Relaxed structures: TiTe2

The crystal structure of TiTe2 was changed from octahedral (1T) to trigonal prismatic (2H) or pyrite. The composition was held, and the atoms and the lattice relaxed within each structure's symmetry.

TiTe2 (P-3m1), relaxed in vdW-DF3-opt1 (Quantum ESPRESSO):
{"group": "P-3m1", "cell": {"a": 3.738, "c": 6.473}, "sites": [["Te", "2d", "1/3", "2/3", 0.2651], ["Ti", "1a", 0, 0, 0]]}

TiTe2 (P63/mmc), relaxed in r2SCAN+D3(BJ) (VASP):
{"group": "P6_3/mmc", "cell": {"a": 3.749, "c": 13.713}, "sites": [["Te", "4f", "1/3", "2/3", 0.622], ["Ti", "2c", "1/3", "2/3", 0.25]]}

TiTe2 (P63/mmc), relaxed in vdW-DF3-opt1 (Quantum ESPRESSO):
{"group": "P6_3/mmc", "cell": {"a": 3.721, "c": 13.536}, "sites": [["Te", "4f", "1/3", "2/3", 0.6196], ["Ti", "2c", "1/3", "2/3", 0.25]]}

TiTe2 (P63/mmc), relaxed in LDA (GPAW):
{"group": "P6_3/mmc", "cell": {"a": 3.64, "c": 13.216}, "sites": [["Te", "4f", "1/3", "2/3", 0.6174], ["Ti", "2c", "1/3", "2/3", 0.25]]}

TiTe2 (Pa-3), spin-polarized, unstable to distortion according to a learned potential, relaxed in r2SCAN+D3(BJ) (VASP):
{"group": "Pa-3", "cell": {"a": 6.873}, "sites": [["Te", "8c", 0.1206, 0.6206, 0.8794], ["Ti", "4a", 0, 0, 0]]}

TiTe2 (Pa-3), spin-polarized, unstable to distortion according to a learned potential, relaxed in rev-vdW-DF2 (VASP):
{"group": "Pa-3", "cell": {"a": 6.812}, "sites": [["Te", "8c", 0.1382, 0.6382, 0.8618], ["Ti", "4a", 0, 0, 0]]}

TiTe2 (Pa-3), spin-polarized, unstable to distortion according to a learned potential, relaxed in LDA (GPAW) (doubtful):
{"group": "Pa-3", "cell": {"a": 6.677}, "sites": [["Te", "8c", 0.1372, 0.6372, 0.8628], ["Ti", "4a", 0, 0, 0]]}
